Relaxed structures: KZnF3

Hydrostatic pressure was applied to KZnF3. The atoms and the lattice relaxed at each pressure.

KZnF3 (Pm-3m), relaxed in PW91 (GPAW):
{"group": "Pm-3m", "cell": {"a": 4.103}, "sites": [["F", "3c", 0, 0.5, 0.5], ["K", "1a", 0, 0, 0], ["Zn", "1b", 0.5, 0.5, 0.5]]}

KZnF3 (Pm-3m), relaxed in PBE+D3(BJ) (SIESTA):
{"group": "Pm-3m", "cell": {"a": 4.1}, "sites": [["F", "3c", 0, 0.5, 0.5], ["K", "1a", 0, 0, 0], ["Zn", "1b", 0.5, 0.5, 0.5]]}

KZnF3 (Pm-3m), at 3 GPa, relaxed in r2SCAN (VASP):
{"group": "Pm-3m", "cell": {"a": 4.008}, "sites": [["F", "3c", 0, 0.5, 0.5], ["K", "1a", 0, 0, 0], ["Zn", "1b", 0.5, 0.5, 0.5]]}

KZnF3 (Pm-3m), at 3 GPa, relaxed in PBEsol (VASP):
{"group": "Pm-3m", "cell": {"a": 4.012}, "sites": [["F", "3c", 0, 0.5, 0.5], ["K", "1a", 0, 0, 0], ["Zn", "1b", 0.5, 0.5, 0.5]]}

KZnF3 (Pm-3m), at 3 GPa, relaxed in PW91 (GPAW):
{"group": "Pm-3m", "cell": {"a": 4.052}, "sites": [["F", "3c", 0, 0.5, 0.5], ["K", "1a", 0, 0, 0], ["Zn", "1b", 0.5, 0.5, 0.5]]}

KZnF3 (Pm-3m), at 3 GPa, relaxed in PBE+D3(BJ) (SIESTA):
{"group": "Pm-3m", "cell": {"a": 4.052}, "sites": [["F", "3c", 0, 0.5, 0.5], ["K", "1a", 0, 0, 0], ["Zn", "1b", 0.5, 0.5, 0.5]]}

KZnF3 (Pm-3m), at 6 GPa, relaxed in r2SCAN (VASP):
{"group": "Pm-3m", "cell": {"a": 3.971}, "sites": [["F", "3c", 0, 0.5, 0.5], ["K", "1a", 0, 0, 0], ["Zn", "1b", 0.5, 0.5, 0.5]]}

KZnF3 (Pm-3m), at 6 GPa, relaxed in PBEsol (VASP):
{"group": "Pm-3m", "cell": {"a": 3.973}, "sites": [["F", "3c", 0, 0.5, 0.5], ["K", "1a", 0, 0, 0], ["Zn", "1b", 0.5, 0.5, 0.5]]}

KZnF3 (Pm-3m), at 6 GPa, relaxed in PW91 (GPAW):
{"group": "Pm-3m", "cell": {"a": 4.01}, "sites": [["F", "3c", 0, 0.5, 0.5], ["K", "1a", 0, 0, 0], ["Zn", "1b", 0.5, 0.5, 0.5]]}

KZnF3 (Pm-3m), at 6 GPa, relaxed in PBE+D3(BJ) (SIESTA):
{"group": "Pm-3m", "cell": {"a": 4.01}, "sites": [["F", "3c", 0, 0.5, 0.5], ["K", "1a", 0, 0, 0], ["Zn", "1b", 0.5, 0.5, 0.5]]}

KZnF3 (Pm-3m), at 12 GPa, relaxed in r2SCAN (VASP):
{"group": "Pm-3m", "cell": {"a": 3.909}, "sites": [["F", "3c", 0, 0.5, 0.5], ["K", "1a", 0, 0, 0], ["Zn", "1b", 0.5, 0.5, 0.5]]}

KZnF3 (Pm-3m), at 12 GPa, relaxed in PBEsol (VASP):
{"group": "Pm-3m", "cell": {"a": 3.907}, "sites": [["F", "3c", 0, 0.5, 0.5], ["K", "1a", 0, 0, 0], ["Zn", "1b", 0.5, 0.5, 0.5]]}

KZnF3 (Pm-3m), at 12 GPa, relaxed in PW91 (GPAW):
{"group": "Pm-3m", "cell": {"a": 3.94}, "sites": [["F", "3c", 0, 0.5, 0.5], ["K", "1a", 0, 0, 0], ["Zn", "1b", 0.5, 0.5, 0.5]]}

KZnF3 (Pm-3m), at 12 GPa, relaxed in PBE+D3(BJ) (SIESTA):
{"group": "Pm-3m", "cell": {"a": 3.942}, "sites": [["F", "3c", 0, 0.5, 0.5], ["K", "1a", 0, 0, 0], ["Zn", "1b", 0.5, 0.5, 0.5]]}
